Crystal record: Nb4WC2N3 (P-6m2)

Nb4WC2N3 was built from Nb4VC2N3 (P-6m2; itself made from NbN by substitution) by replacing V by W.

Method
The geometry is from PBE (VASP, 520 eV cutoff) under symmetry constraints. Values from the machine-learned potential MACE-MPA-0 follow a separate relaxation.

Computing times, on virtual CPUs of a shared server
Method | k-points | One run
PBE (VASP) | 12×12×2 | 2.5 min on 1 CPU
rSCAN (VASP) | 12×12×2 | 2.4 min on 4 CPUs
MACE-MPA-0 | n/a | under 1 s on 1 CPU
One run is the wall time to compute the 10-atom cell from scratch, at fixed geometry with those k-points, plus any analysis of its bands, orbitals and charges, which differs between methods.

The density of states is a broadened average over interpolated bands, and can be 20% or more from the value at the Fermi level itself. The formation energy's elemental references include diamond-cubic C.

Structure
data_Nb4WC2N3
_symmetry_space_group_name_H-M 'P-6m2'
_symmetry_Int_Tables_number 187
_cell_length_a 2.97
_cell_length_b 2.97
_cell_length_c 14.352
_cell_angle_alpha 90
_cell_angle_beta 90
_cell_angle_gamma 120
loop_
_atom_site_label
_atom_site_fract_x
_atom_site_fract_y
_atom_site_fract_z
C1 0.3333 0.6667 0.4031
N1 0.3333 0.6667 0.1982
N2 0.3333 0.6667 0
W1 0.6667 0.3333 0.5
Nb1 0.6667 0.3333 0.3014
Nb2 0.6667 0.3333 0.1002

Stability
At 0 K, MACE-MPA-0 finds no imaginary vibration in a supercell of 40 atoms.

Properties
Property | Method and value
Formation energy (eV/atom) | PBE gives −0.806, MACE-MPA-0 gives −0.680
Volume per atom (Å³) | PBE gives 10.96, MACE-MPA-0 gives 10.94
Bulk modulus (GPa) | MACE-MPA-0 gives 392
Density of states at E_F (states/eV per atom) | PBE gives 0.36

It has no band gap in PBE, and the states at the Fermi level are mainly Nb d.